Relaxed structures: Ge2BiSbTe5

Biaxial strain was applied to Ge2BiSbTe5 in the (0001) plane. Positive strain is tensile. Indices refer to the conventional cell of the ordered crystal (R3m). The atoms and the rest of the lattice relaxed, so that the only stress is the imposed one.

Ge2BiSbTe5 (R3m), -0.5% biaxial strain in the (0001) plane, relaxed in rev-vdW-DF2 (Quantum ESPRESSO) (doubtful):
{"group": "R3m", "cell": {"a": 4.239, "c": 53.829}, "sites": [["Bi", "3a", 0, 0, 0.8992], ["Ge", "3a", 0, 0, 0.0916], ["Ge", "3a", 0, 0, 0.492], ["Sb", "3a", 0, 0, 0.3095], ["Te", "3a", 0, 0, 0.0084], ["Te", "3a", 0, 0, 0.1978], ["Te", "3a", 0, 0, 0.3984], ["Te", "3a", 0, 0, 0.6044], ["Te", "3a", 0, 0, 0.7985]]}

Ge2BiSbTe5 (R3m), -1% biaxial strain in the (0001) plane, relaxed in rev-vdW-DF2 (Quantum ESPRESSO):
{"group": "R3m", "cell": {"a": 4.218, "c": 54.088}, "sites": [["Bi", "3a", 0, 0, 0.1007], ["Ge", "3a", 0, 0, 0.508], ["Ge", "3a", 0, 0, 0.9085], ["Sb", "3a", 0, 0, 0.6905], ["Te", "3a", 0, 0, 0.2015], ["Te", "3a", 0, 0, 0.3955], ["Te", "3a", 0, 0, 0.6017], ["Te", "3a", 0, 0, 0.8021], ["Te", "3a", 0, 0, 0.9916]]}

Ge2BiSbTe5 (R3m), -1.5% biaxial strain in the (0001) plane, relaxed in rev-vdW-DF2 (Quantum ESPRESSO):
{"group": "R3m", "cell": {"a": 4.196, "c": 54.315}, "sites": [["Bi", "3a", 0, 0, 0.1007], ["Ge", "3a", 0, 0, 0.508], ["Ge", "3a", 0, 0, 0.9084], ["Sb", "3a", 0, 0, 0.6905], ["Te", "3a", 0, 0, 0.2015], ["Te", "3a", 0, 0, 0.3955], ["Te", "3a", 0, 0, 0.6016], ["Te", "3a", 0, 0, 0.8022], ["Te", "3a", 0, 0, 0.9916]]}

Ge2BiSbTe5 (R3m), -1.5% biaxial strain in the (0001) plane, other dimensions held, relaxed in rev-vdW-DF2 (Quantum ESPRESSO):
{"group": "R3m", "cell": {"a": 4.196, "c": 53.629}, "sites": [["Bi", "3a", 0, 0, 0.1009], ["Ge", "3a", 0, 0, 0.5081], ["Ge", "3a", 0, 0, 0.9083], ["Sb", "3a", 0, 0, 0.69], ["Te", "3a", 0, 0, 0.2019], ["Te", "3a", 0, 0, 0.3954], ["Te", "3a", 0, 0, 0.6018], ["Te", "3a", 0, 0, 0.8027], ["Te", "3a", 0, 0, 0.9908]]}
